Ta3ZrNb2N3 (Cm)

This crystal was built from TaNbN (P31m; itself made from Ta2N by substitution) by replacing 33.3% of the Nb by Zr in an ordered pattern.

The geometry is from r2SCAN (VASP, 520 eV cutoff) under symmetry constraints. Values from the machine-learned potential MACE-MPA-0 follow a separate relaxation.

Computing times, on virtual CPUs of a shared server
Method | k-points | One run
r2SCAN (VASP) | 7×7×7 | not given
r2SCAN (GPAW) | 7×7×7 | 12 min on 8 CPUs
TPSS (VASP) | 7×7×7 | not given
MACE-MPA-0 | n/a | under 1 s on 1 CPU
One run is the wall time to compute the 9-atom cell from scratch, at fixed geometry with those k-points, plus any analysis of its bands, orbitals and charges, which differs between methods.

The density of states is a broadened average over interpolated bands, and can be 20% or more from the value at the Fermi level itself.

The crystal is monoclinic (Cm). Its primitive cell in POSCAR format:
Ta3ZrNb2N3
1.0
5.3513 -0.0044 0.0111
-2.6795 4.6322 0.0111
0.0105 0.0182 4.9901
N Zr Nb Ta
3 1 2 3
Direct
0.6711 0.3323 0.507
0.3323 0.6711 0.507
0.995 0.995 0.9917
0.3353 0.3353 0.2461
0.9992 0.6654 0.2464
0.6654 0.9992 0.2464
0.6699 0.6699 0.7458
0.9967 0.335 0.7548
0.335 0.9967 0.7548

Property | Method and value
Formation energy (eV/atom) | r2SCAN gives −1.130, MACE-MPA-0 gives −0.955
Volume per atom (Å³) | r2SCAN gives 13.74, MACE-MPA-0 gives 14.01
Bulk modulus (GPa) | MACE-MPA-0 gives 261
Density of states within 0.4 eV of E_F (states/eV per atom) | r2SCAN gives 0.32

It has no band gap in r2SCAN, and the states at the Fermi level are mainly Ta d and Nb d.

At 0 K, MACE-MPA-0 finds no imaginary vibration in a supercell of 72 atoms. Its r2SCAN energy of mixing from TaNbN and TaZrN in the P31m structure is −11 meV/atom.